Relaxed structures: TiRu5Al4

Films of TiRu5Al4 with (110) faces were cut to different thicknesses. Each has the bulk's composition, and bare surfaces. The in-plane lattice was held at the bulk's, and all atoms relaxed.

The (110) surface of TiRu5Al4 (P4/mmm), 4.2 Å film, relaxed in r2SCAN:
20
Lattice="14.949 0 0 0 4.2517 0 0 0 15.1185" pbc="T T F"
Ru 4.479 0 6.516
Ru 7.474 0 6.511
Ru 10.47 0 6.516
Ti 0 2.126 6.505
Al 3.033 2.126 6.503
Al 11.916 2.126 6.503
Ru 1.493 0 6.578
Ru 13.456 0 6.578
Al 5.983 2.126 6.558
Al 8.966 2.126 6.558
Ru 1.493 2.126 8.541
Ru 13.456 2.126 8.541
Ti 0 0 8.613
Al 3.033 0 8.616
Al 5.983 0 8.56
Al 8.966 0 8.56
Al 11.916 0 8.616
Ru 4.479 2.126 8.602
Ru 7.474 2.126 8.608
Ru 10.47 2.126 8.602

The (110) surface of TiRu5Al4 (P4/mmm), 4.2 Å film, relaxed in PBEsol:
20
Lattice="14.9138 0 0 0 4.2371 0 0 0 15.1185" pbc="T T F"
Al 3.025 2.119 6.447
Al 11.889 2.119 6.447
Ru 7.457 0 6.544
Ti 0 2.119 6.477
Al 5.973 2.119 6.488
Al 8.941 2.119 6.488
Ru 1.485 0 6.608
Ru 4.485 0 6.554
Ru 10.429 0 6.554
Ru 13.429 0 6.608
Ru 1.485 2.119 8.511
Ru 13.429 2.119 8.511
Ti 0 0 8.641
Al 5.973 0 8.631
Al 8.941 0 8.631
Ru 4.485 2.119 8.565
Ru 7.457 2.119 8.575
Ru 10.429 2.119 8.565
Al 3.025 0 8.671
Al 11.889 0 8.671

The (110) surface of TiRu5Al4 (P4/mmm), 6.4 Å film, relaxed in r2SCAN:
30
Lattice="14.949 0 0 0 4.2517 0 0 0 17.2371" pbc="T T F"
Ru 4.497 0 6.518
Ru 7.474 0 6.536
Ru 10.452 0 6.518
Ti 0 2.126 6.502
Al 3.047 2.126 6.505
Al 11.902 2.126 6.505
Ru 1.559 0 6.552
Ru 13.39 0 6.552
Al 5.986 2.126 6.558
Al 8.963 2.126 6.558
Ti 0 0 8.619
Al 3.049 0 8.619
Al 5.978 0 8.619
Al 8.971 0 8.619
Al 11.9 0 8.619
Ru 1.471 2.126 8.619
Ru 4.468 2.126 8.619
Ru 7.474 2.126 8.619
Ru 10.481 2.126 8.619
Ru 13.478 2.126 8.619
Ru 1.559 0 10.685
Ru 4.497 0 10.72
Ru 7.474 0 10.701
Ru 10.452 0 10.72
Ru 13.39 0 10.685
Ti 0 2.126 10.735
Al 3.047 2.126 10.732
Al 5.986 2.126 10.679
Al 8.963 2.126 10.679
Al 11.902 2.126 10.732

The (110) surface of TiRu5Al4 (P4/mmm), 6.4 Å film, relaxed in PBEsol:
30
Lattice="14.9138 0 0 0 4.2371 0 0 0 17.2371" pbc="T T F"
Ru 4.479 0 6.538
Ru 10.434 0 6.538
Ti 0 2.119 6.51
Al 3.028 2.119 6.479
Al 5.968 2.119 6.536
Al 8.946 2.119 6.536
Al 11.885 2.119 6.479
Ru 1.543 0 6.569
Ru 7.457 0 6.566
Ru 13.371 0 6.569
Ti 0 0 8.619
Al 3.032 0 8.619
Al 5.957 0 8.619
Al 8.957 0 8.619
Al 11.882 0 8.619
Ru 1.467 2.119 8.619
Ru 4.452 2.119 8.619
Ru 7.457 2.119 8.619
Ru 10.462 2.119 8.619
Ru 13.447 2.119 8.619
Ru 1.543 0 10.668
Ru 4.479 0 10.699
Ru 7.457 0 10.671
Ru 10.434 0 10.699
Ru 13.371 0 10.668
Ti 0 2.119 10.727
Al 5.968 2.119 10.702
Al 8.946 2.119 10.702
Al 3.028 2.119 10.758
Al 11.885 2.119 10.758

The (110) surface of TiRu5Al4 (P4/mmm), 8.5 Å film, relaxed in r2SCAN:
40
Lattice="14.949 0 0 0 4.2517 0 0 0 19.3556" pbc="T T F"
Ru 1.547 0 6.526
Ru 4.501 0 6.506
Ru 7.474 0 6.54
Ru 10.448 0 6.506
Ru 13.402 0 6.526
Ti 0 2.126 6.477
Al 3.051 2.126 6.517
Al 11.898 2.126 6.517
Al 5.992 2.126 6.562
Al 8.957 2.126 6.562
Ti 0 0 8.576
Al 3.04 0 8.621
Al 5.975 0 8.624
Al 8.974 0 8.624
Al 11.909 0 8.621
Ru 1.492 2.126 8.607
Ru 4.48 2.126 8.637
Ru 7.474 2.126 8.65
Ru 10.469 2.126 8.637
Ru 13.457 2.126 8.607
Ru 1.492 0 10.749
Ru 4.48 0 10.718
Ru 7.474 0 10.706
Ru 10.469 0 10.718
Ru 13.457 0 10.749
Al 3.04 2.126 10.735
Al 5.975 2.126 10.732
Al 8.974 2.126 10.732
Al 11.909 2.126 10.735
Ti 0 2.126 10.78
Al 3.051 0 12.839
Al 5.992 0 12.794
Al 8.957 0 12.794
Al 11.898 0 12.839
Ru 1.547 2.126 12.83
Ru 4.501 2.126 12.85
Ru 7.474 2.126 12.815
Ru 10.448 2.126 12.85
Ru 13.402 2.126 12.83
Ti 0 0 12.879

The (110) surface of TiRu5Al4 (P4/mmm), 8.5 Å film, relaxed in PBEsol:
40
Lattice="14.9138 0 0 0 4.2371 0 0 0 19.3556" pbc="T T F"
Ru 4.48 0 6.537
Ru 10.434 0 6.537
Ti 0 2.119 6.485
Al 3.025 2.119 6.49
Al 5.973 2.119 6.54
Al 8.941 2.119 6.54
Al 11.889 2.119 6.49
Ru 1.533 0 6.554
Ru 7.457 0 6.576
Ru 13.381 0 6.554
Ti 0 0 8.585
Al 3.021 0 8.634
Al 5.956 0 8.64
Al 8.958 0 8.64
Al 11.893 0 8.634
Ru 1.485 2.119 8.61
Ru 4.463 2.119 8.631
Ru 7.457 2.119 8.646
Ru 10.451 2.119 8.631
Ru 13.429 2.119 8.61
Ru 1.485 0 10.746
Ru 4.463 0 10.724
Ru 7.457 0 10.71
Ru 10.451 0 10.724
Ru 13.429 0 10.746
Al 3.021 2.119 10.722
Al 5.956 2.119 10.716
Al 8.958 2.119 10.716
Al 11.893 2.119 10.722
Ti 0 2.119 10.771
Al 5.973 0 12.816
Al 8.941 0 12.816
Ru 1.533 2.119 12.802
Ru 4.48 2.119 12.819
Ru 7.457 2.119 12.78
Ru 10.434 2.119 12.819
Ru 13.381 2.119 12.802
Ti 0 0 12.871
Al 3.025 0 12.866
Al 11.889 0 12.866
